TiTa3NbC5 (Imm2)

The starting structure is that of TaC (Fm-3m), with 1/5 of the Ta replaced by Nb and 1/5 of the Ta replaced by Ti in one ordered arrangement.

We optimised the atoms and lattice with plane-wave PBE in VASP, keeping the symmetry. For comparison we relaxed it with the machine-learned potential PET-OMat-S.

Computing times, on virtual CPUs of a shared server
Method | k-points | One run
PBE (VASP) | 9×9×9 | 6.2 min on 1 CPU
PET-OMat-S | n/a | under 1 s on 1 CPU
One run is the wall time to compute the 10-atom cell from scratch, at fixed geometry with those k-points, plus any analysis of its bands, orbitals and charges, which differs between methods.

The density of states is a broadened average over interpolated bands, and can be 20% or more from the value at the Fermi level itself. The formation energy's elemental references include diamond-cubic C.

The crystal is orthorhombic (Imm2). Its primitive cell in POSCAR format:
TiTa3NbC5
1.0
-3.155 0 0
0 4.4437 0
1.5775 -2.2218 -7.8774
C Ti Nb Ta
5 1 1 3
Direct
0.0001 0.5001 0.0001
0.4014 0.9014 0.8029
0.801 0.301 0.6021
0.1999 0.6999 0.3999
0.5973 0.0973 0.1947
0.0003 0.0003 0.0006
0.1988 0.1988 0.3976
0.4018 0.4018 0.8036
0.8005 0.8005 0.6009
0.5988 0.5988 0.1976

Formation energy (eV/atom): PBE gives −0.723, PET-OMat-S gives −0.697
Volume per atom (Å³): PBE gives 11.04, PET-OMat-S gives 11.09
Bulk modulus (GPa): PET-OMat-S gives 299
Density of states at E_F (states/eV per atom): PBE gives 0.31

It has no band gap in PBE.

At 0 K, PET-OMat-S finds no imaginary vibration in a supercell of 80 atoms.